Crystal record: TaZrSe3Te (P3m1)

This crystal was built from TaMoSe3Te (P3m1; itself made from MoSe2 by substitution) by replacing Mo by Zr.

rev-vdW-DF2: plane-wave DFT (VASP), gave the structure

Computing times, on virtual CPUs of a shared server
Method | k-points | One run
rev-vdW-DF2 (VASP) | 13×13×3 | 2.8 min on 2 CPUs
MS2 (VASP) | 13×13×3 | 12 min on 1 CPU
One run is the wall time to compute the 6-atom cell from scratch, at fixed geometry with those k-points, plus any analysis of its bands, orbitals and charges, which differs between methods.

The density of states is a broadened average over interpolated bands, and can be 20% or more from the value at the Fermi level itself.

The crystal is trigonal, P3m1 (No. 156), with a = 3.620 Å, c = 13.173 Å. Its sites are Se 1b (1/3, 2/3, 0.8841), 1c (2/3, 1/3, 0.3735), 1c (2/3, 1/3, 0.1141); Zr 1b (1/3, 2/3, 0.2433); Te 1b (1/3, 2/3, 0.6203); Ta 1c (2/3, 1/3, 0.7648).

Property | rev-vdW-DF2
Formation energy (eV/atom) | −0.877
Volume per atom (Å³) | 24.91
Density of states at E_F (states/eV per atom) | 0.62

It has no band gap in rev-vdW-DF2, and the states at the Fermi level are mainly Ta d and Zr d.